Computed properties of InGa4NSb4 (R3m)

InGa4NSb4 was modelled from InGa4NAs4 (R3m; itself made from GaAs by substitution) by replacing As by Sb.

How was it computed?
We optimised the atoms and lattice with plane-wave r2SCAN in our DFT code, keeping the symmetry. For comparison we relaxed it with PBEsol (our DFT code) and the machine-learned potential PET-MAD-S 1.6.

Computing times, on virtual CPUs of a shared Intel Xeon server
Method | k-points | One run
r2SCAN (our DFT code) | 9×9×9 | 2.9 min on 6 CPUs
r2SCAN (VASP) | 9×9×9 | not given
PBEsol (our DFT code) | 9×9×9 | 5 min on 2 CPUs
HSE06 (our DFT code) | 5×5×5 | 4.2 min on 6 CPUs
HISS (our DFT code) | 5×5×5 | 5.1 min on 6 CPUs
PET-MAD-S 1.6 | n/a | under 1 s on 1 CPU
One run is the wall time to compute the 10-atom cell from scratch, at fixed geometry with those k-points, plus any analysis of its bands, orbitals and charges, which differs between methods.

The density of states is a broadened average over interpolated bands, and can be 20% or more from the value at the Fermi level itself.

Where are the atoms?
The crystal is trigonal (R3m). Its primitive cell in extended XYZ format, in Å:
10
Lattice="2.0965 3.6313 0 2.0965 -3.6313 0 -2.0965 -1.2104 -17.1059" pbc="T T T"
N 0 0 -12.66
Ga 2.097 -1.21 -16.961
Ga 2.097 1.21 -3.459
Ga 2.097 -1.21 -7.069
Ga 0 0 -10.733
Sb 0 0 -2.505
Sb 2.097 1.21 -6.101
Sb 2.097 -1.21 -9.695
Sb 0 -2.421 -16.017
In 0 -2.421 -13.158

What does the calculation predict?
Property | Method and value
Formation energy (eV/atom) | r2SCAN gives −0.074, PBEsol gives 0.022, PET-MAD-S 1.6 gives −0.086
Volume per atom (Å³) | r2SCAN gives 26.05, PBEsol gives 25.76, PET-MAD-S 1.6 gives 26.05
Bulk modulus (GPa) | PET-MAD-S 1.6 gives 57
Density of states at E_F (states/eV per atom) | r2SCAN gives 0.09, PBEsol gives 0.12

It has no band gap in r2SCAN.

What is known of its stability?
At 0 K, PET-MAD-S 1.6 finds no imaginary vibration in a supercell of 40 atoms.